SnGe4Te5 (C2/m)

This crystal was modelled from SnGe4Se5 (C2/m) by replacing Se by Te.

How was it computed?
Structure relaxed by PBEsol in the program GPAW. Also run on that structure: the hybrid HSE06 (VASP). Relaxed separately: the machine-learned potential SevenNet-l3i5 and r2SCAN (VASP).

Computing times, on virtual CPUs of a shared Intel Xeon server
Method | k-points | One run
PBEsol (GPAW) | 7×7×7 | 15 min on 8 CPUs
r2SCAN (VASP) | 7×7×7 | not given
MVS (VASP) | 7×7×7 | not given
HSE06 (VASP) | 4×4×4 | not given
SevenNet-l3i5 | n/a | under 1 s on 1 CPU
One run is the wall time to compute the 10-atom cell from scratch, at fixed geometry with those k-points, plus any analysis of its bands, orbitals and charges, which differs between methods.

A machine-learned potential finds that this structure, once disturbed, distorts and gains at least 20 meV per atom. Spin-orbit coupling is left out of the properties listed below, though the crystal holds Te.

What does the calculation predict?
Band gap (eV): PBEsol gives 0.06, HSE06 gives 0.19, r2SCAN gives 0.10
Formation energy (eV/atom): PBEsol gives −0.129, SevenNet-l3i5 gives −0.117, r2SCAN gives −0.046
Volume per atom (Å³): PBEsol gives 26.63, SevenNet-l3i5 gives 28.32, r2SCAN gives 27.70
Bulk modulus (GPa): SevenNet-l3i5 gives 47

The PBEsol gap is so narrow that the bands may be crossed or inverted.

What is known of its stability?
At 0 K, SevenNet-l3i5 finds it unstable, with imaginary vibration at the zone centre (down to 75i cm⁻¹).

Where are the atoms?
{"space_group": "C2/m (No. 12)", "abc_angstrom": [14.009, 4.22, 10.355], "angles": [90, 119.54, 90], "sites": [["Ge", "4i", 0.2011, 0, 0.7951], ["Ge", "4i", 0.598, 0, 0.3991], ["Te", "2c", 0, 0, 0.5], ["Te", "4i", 0.2034, 0, 0.3102], ["Te", "4i", 0.3924, 0, 0.1056], ["Sn", "2a", 0, 0, 0]]}

Sn has 6 Te at 3.07 to 3.09 Å; Ge has 6 Te at 2.92 to 3.00 Å.